Relaxed structures: Ta2NbSi6

In Ta2NbSi6, every Nb atom was replaced by Ti, V or Zr. Each began in the structure of Ta2NbSi6, and the atoms and the lattice relaxed within its symmetry.

Ta2TiSi6 (C222), relaxed in PBE (GPAW):
{"group": "C222", "cell": {"a": 4.775, "b": 8.301, "c": 6.605}, "sites": [["Si", "4g", 0, 0.1567, 0], ["Si", "8l", 0.2447, 0.0798, 0.3305], ["Ta", "4k", 0.25, 0.25, 0.6659], ["Ti", "2b", 0, 0.5, 0]]}

Ta2VSi6 (C222), relaxed in PBE (GPAW):
{"group": "C222", "cell": {"a": 4.718, "b": 8.271, "c": 6.533}, "sites": [["Si", "4g", 0, 0.1586, 0], ["Si", "8l", 0.244, 0.0775, 0.3266], ["Ta", "4k", 0.25, 0.25, 0.6639], ["V", "2b", 0, 0.5, 0]]}
